Relaxed structures: LaAgHf2O6

In LaAgHf2O6 at 8 GPa, every Hf atom was replaced by Ge or Sn. Each began in the structure of LaAgHf2O6, and the atoms and the lattice relaxed at 8 GPa within its symmetry.

LaAgGe2O6 (P4/mmm), at 8 GPa, relaxed in PBE (VASP):
{"group": "P4/mmm", "cell": {"a": 3.756, "c": 7.71}, "sites": [["Ag", "1b", 0, 0, 0.5], ["Ge", "2h", 0.5, 0.5, 0.2628], ["La", "1a", 0, 0, 0], ["O", "1c", 0.5, 0.5, 0], ["O", "1d", 0.5, 0.5, 0.5], ["O", "4i", 0, 0.5, 0.2311]]}
